Relaxed structures: HfZrMoRh

One point defect at a time was put into HfZrMoRh: Zr vacancy; Rh-on-Zr antisite. The perfect cell has 32 atoms. Its lattice was held, and the atoms relaxed.

HfZrMoRh (F-43m), relaxed in PBEsol:
{"group": "F-43m", "cell": {"a": 6.504}, "sites": [["Hf", "4a", 0, 0, 0], ["Mo", "4d", 0.25, 0.25, 0.75], ["Rh", "4c", 0.25, 0.25, 0.25], ["Zr", "4b", 0, 0, 0.5]]}

HfZrMoRh (F-43m), relaxed in r2SCAN+SOC:
{"group": "F-43m", "cell": {"a": 6.558}, "sites": [["Hf", "4a", 0, 0, 0], ["Mo", "4d", 0.25, 0.25, 0.75], ["Rh", "4c", 0.25, 0.25, 0.25], ["Zr", "4b", 0, 0, 0.5]]}

A neutral Zr vacancy in HfZrMoRh (F-43m), 32-atom cell, relaxed in r2SCAN:
{"group": "F-43m", "cell": {"a": 13.119}, "sites": [["Hf", "4a", 0, 0, 0], ["Hf", "4b", 0, 0, 0.5], ["Hf", "24g", 0.0025, 0.25, 0.75], ["Mo", "16e", 0.1261, 0.1261, 0.1261], ["Mo", "16e", 0.1302, 0.1302, 0.6302], ["Rh", "16e", 0.123, 0.123, 0.377], ["Rh", "16e", 0.1233, 0.1233, 0.8767], ["Zr", "4c", 0.25, 0.25, 0.25], ["Zr", "24f", 0, 0, 0.2506]]}

A neutral Zr vacancy in HfZrMoRh (F-43m), 32-atom cell, relaxed in PBEsol:
{"group": "F-43m", "cell": {"a": 13.009}, "sites": [["Hf", "4a", 0, 0, 0], ["Hf", "4b", 0, 0, 0.5], ["Hf", "24g", 0.0044, 0.25, 0.75], ["Mo", "16e", 0.1257, 0.1257, 0.1257], ["Mo", "16e", 0.1269, 0.1269, 0.6269], ["Rh", "16e", 0.1243, 0.1243, 0.3757], ["Rh", "16e", 0.1243, 0.1243, 0.8757], ["Zr", "4c", 0.25, 0.25, 0.25], ["Zr", "24f", 0, 0, 0.2509]]}

A neutral Zr vacancy in HfZrMoRh (F-43m), 32-atom cell, relaxed in r2SCAN+SOC:
{"group": "F-43m", "cell": {"a": 13.116}, "sites": [["Hf", "4a", 0, 0, 0], ["Hf", "4b", 0, 0, 0.5], ["Hf", "24g", 0.0021, 0.25, 0.75], ["Mo", "16e", 0.1262, 0.1262, 0.1262], ["Mo", "16e", 0.1309, 0.1309, 0.6309], ["Rh", "16e", 0.1228, 0.1228, 0.3772], ["Rh", "16e", 0.1231, 0.1231, 0.8769], ["Zr", "4c", 0.25, 0.25, 0.25], ["Zr", "24f", 0, 0, 0.2505]]}

A neutral Rh-on-Zr antisite in HfZrMoRh (F-43m), 32-atom cell, relaxed in r2SCAN:
{"group": "F-43m", "cell": {"a": 13.119}, "sites": [["Hf", "4a", 0, 0, 0], ["Hf", "4b", 0, 0, 0.5], ["Hf", "24g", 0.0029, 0.25, 0.75], ["Mo", "16e", 0.1255, 0.1255, 0.1255], ["Mo", "16e", 0.1308, 0.1308, 0.6308], ["Rh", "4d", 0.25, 0.25, 0.75], ["Rh", "16e", 0.1222, 0.1222, 0.3778], ["Rh", "16e", 0.1233, 0.1233, 0.8767], ["Zr", "4c", 0.25, 0.25, 0.25], ["Zr", "24f", 0, 0, 0.2491]]}

A neutral Rh-on-Zr antisite in HfZrMoRh (F-43m), 32-atom cell, relaxed in PBEsol:
{"group": "F-43m", "cell": {"a": 13.009}, "sites": [["Hf", "4a", 0, 0, 0], ["Hf", "4b", 0, 0, 0.5], ["Hf", "24g", 0.0029, 0.25, 0.75], ["Mo", "16e", 0.1255, 0.1255, 0.1255], ["Mo", "16e", 0.1302, 0.1302, 0.6302], ["Rh", "4d", 0.25, 0.25, 0.75], ["Rh", "16e", 0.1224, 0.1224, 0.3776], ["Rh", "16e", 0.1236, 0.1236, 0.8764], ["Zr", "4c", 0.25, 0.25, 0.25], ["Zr", "24f", 0, 0, 0.2491]]}

A neutral Rh-on-Zr antisite in HfZrMoRh (F-43m), 32-atom cell, relaxed in r2SCAN+SOC:
{"group": "F-43m", "cell": {"a": 13.116}, "sites": [["Hf", "4a", 0, 0, 0], ["Hf", "4b", 0, 0, 0.5], ["Hf", "24g", 0.0027, 0.25, 0.75], ["Mo", "16e", 0.1255, 0.1255, 0.1255], ["Mo", "16e", 0.1308, 0.1308, 0.6308], ["Rh", "4d", 0.25, 0.25, 0.75], ["Rh", "16e", 0.1222, 0.1222, 0.3778], ["Rh", "16e", 0.1233, 0.1233, 0.8767], ["Zr", "4c", 0.25, 0.25, 0.25], ["Zr", "24f", 0, 0, 0.2491]]}
